Relaxed structures: Nb2W2S3Se5

One point defect at a time was put into Nb2W2S3Se5: S vacancy (site 3 of 3); Se-on-S antisite (site 3 of 3); Nb vacancy (next to 6 Se). The perfect cell has 36 atoms. Its lattice was held, and the atoms relaxed.

A neutral S vacancy (site 3 of 3) in Nb2W2S3Se5 (P3m1), 36-atom cell, relaxed in PBE+D3(BJ) (VASP):
{"group": "P31m", "cell": {"a": 5.712, "c": 24.921}, "sites": [["Nb", "1a", 0, 0, 0.3734], ["Nb", "2b", "1/3", "2/3", 0.3732], ["Nb", "3c", 0, 0.6498, 0.1273], ["S", "1a", 0, 0, 0.5607], ["S", "2b", "1/3", "2/3", 0.1905], ["S", "2b", "1/3", "2/3", 0.5607], ["S", "3c", 0, 0.6673, 0.9405], ["Se", "1a", 0, 0, 0.0633], ["Se", "1a", 0, 0, 0.6893], ["Se", "2b", "1/3", "2/3", 0.0565], ["Se", "2b", "1/3", "2/3", 0.6893], ["Se", "3c", 0, 0.6664, 0.4426], ["Se", "3c", 0, 0.6664, 0.812], ["Se", "3c", 0, 0.6676, 0.3038], ["W", "1a", 0, 0, 0.8798], ["W", "2b", "1/3", "2/3", 0.88], ["W", "3c", 0, 0.6667, 0.6214]]}

A neutral Se-on-S antisite (site 3 of 3) in Nb2W2S3Se5 (P3m1), 36-atom cell, relaxed in PBE+D3(BJ) (VASP):
{"group": "P31m", "cell": {"a": 5.712, "c": 24.921}, "sites": [["Nb", "1a", 0, 0, 0.3755], ["Nb", "2b", "1/3", "2/3", 0.3756], ["Nb", "3c", 0, 0.6634, 0.1259], ["S", "1a", 0, 0, 0.5614], ["S", "2b", "1/3", "2/3", 0.1878], ["S", "2b", "1/3", "2/3", 0.5614], ["S", "3c", 0, 0.6668, 0.9389], ["Se", "1a", 0, 0, 0.057], ["Se", "1a", 0, 0, 0.1946], ["Se", "1a", 0, 0, 0.6898], ["Se", "2b", "1/3", "2/3", 0.0555], ["Se", "2b", "1/3", "2/3", 0.6898], ["Se", "3c", 0, 0.6662, 0.3063], ["Se", "3c", 0, 0.6666, 0.8105], ["Se", "3c", 0, 0.6668, 0.445], ["W", "1a", 0, 0, 0.8783], ["W", "2b", "1/3", "2/3", 0.8784], ["W", "3c", 0, 0.6667, 0.622]]}

A neutral Nb vacancy (next to 6 Se) in Nb2W2S3Se5 (P3m1), 36-atom cell, relaxed in PBE+D3(BJ) (VASP):
{"group": "P31m", "cell": {"a": 5.712, "c": 24.921}, "sites": [["Nb", "2b", "1/3", "2/3", 0.3729], ["Nb", "3c", 0, 0.6663, 0.1289], ["S", "1a", 0, 0, 0.1902], ["S", "1a", 0, 0, 0.5611], ["S", "2b", "1/3", "2/3", 0.1908], ["S", "2b", "1/3", "2/3", 0.5607], ["S", "3c", 0, 0.6667, 0.9399], ["Se", "1a", 0, 0, 0.0586], ["Se", "1a", 0, 0, 0.6893], ["Se", "2b", "1/3", "2/3", 0.0585], ["Se", "2b", "1/3", "2/3", 0.6894], ["Se", "3c", 0, 0.6667, 0.8115], ["Se", "3c", 0, 0.6797, 0.4403], ["Se", "3c", 0, 0.6801, 0.306], ["W", "1a", 0, 0, 0.8793], ["W", "2b", "1/3", "2/3", 0.8793], ["W", "3c", 0, 0.6662, 0.6215]]}
